Relaxed structures: AgIrTe2

In AgIrTe2, a fraction x of the Ir atoms was replaced by Co. Every composition used one cell of 16 atoms with 4 of these sites, and the atoms and the lattice relaxed.

AgIrTe2 (R-3m), relaxed in r2SCAN:
{"group": "R-3m", "cell": {"a": 4.007, "c": 23.887}, "sites": [["Ag", "3a", 0, 0, 0], ["Ir", "3b", 0, 0, 0.5], ["Te", "6c", 0, 0, 0.1115]]}

AgIrTe2 (R-3m), relaxed in PBEsol:
{"group": "R-3m", "cell": {"a": 3.989, "c": 23.589}, "sites": [["Ag", "3a", 0, 0, 0], ["Ir", "3b", 0, 0, 0.5], ["Te", "6c", 0, 0, 0.1116]]}

Ag4CoIr3Te8 (R-3m), unstable to distortion according to a learned potential, relaxed in PBEsol:
{"group": "R-3m", "cell": {"a": 7.867, "c": 23.595}, "sites": [["Ag", "3b", 0, 0, 0.5], ["Ag", "9d", 0, 0.5, 0.5], ["Co", "3a", 0, 0, 0], ["Ir", "9e", 0, 0.5, 0], ["Te", "6c", 0, 0, 0.389], ["Te", "18h", 0.0101, 0.5051, 0.6119]]}

Ag2CoIrTe4 (P2/m), relaxed in r2SCAN:
{"group": "P2/m", "cell": {"a": 6.783, "b": 3.918, "c": 8.271, "beta": 105.91}, "sites": [["Ag", "1a", 0, 0, 0], ["Ag", "1e", 0.5, 0.5, 0], ["Co", "1g", 0.5, 0, 0.5], ["Ir", "1f", 0, 0.5, 0.5], ["Te", "2m", 0.1197, 0, 0.3342], ["Te", "2n", 0.3959, 0.5, 0.6641]]}

Ag2CoIrTe4 (P2/m), relaxed in PBEsol:
{"group": "P2/m", "cell": {"a": 6.712, "b": 3.867, "c": 8.189, "beta": 105.95}, "sites": [["Ag", "1a", 0, 0, 0], ["Ag", "1e", 0.5, 0.5, 0], ["Co", "1g", 0.5, 0, 0.5], ["Ir", "1f", 0, 0.5, 0.5], ["Te", "2m", 0.1227, 0, 0.3341], ["Te", "2n", 0.398, 0.5, 0.6636]]}

Ag4Co3IrTe8 (R-3m), unstable to distortion according to a learned potential, relaxed in PBEsol:
{"group": "R-3m", "cell": {"a": 7.596, "c": 23.685}, "sites": [["Ag", "3b", 0, 0, 0.5], ["Ag", "9d", 0, 0.5, 0.5], ["Co", "9e", 0, 0.5, 0], ["Ir", "3a", 0, 0, 0], ["Te", "6c", 0, 0, 0.3877], ["Te", "18h", 0.0113, 0.5056, 0.3884]]}

AgCoTe2 (R-3m), relaxed in r2SCAN:
{"group": "R-3m", "cell": {"a": 3.801, "c": 23.871}, "sites": [["Ag", "3a", 0, 0, 0], ["Co", "3b", 0, 0, 0.5], ["Te", "6c", 0, 0, 0.1119]]}

AgCoTe2 (R-3m), relaxed in PBEsol:
{"group": "R-3m", "cell": {"a": 3.725, "c": 23.712}, "sites": [["Ag", "3a", 0, 0, 0], ["Co", "3b", 0, 0, 0.5], ["Te", "6c", 0, 0, 0.1119]]}
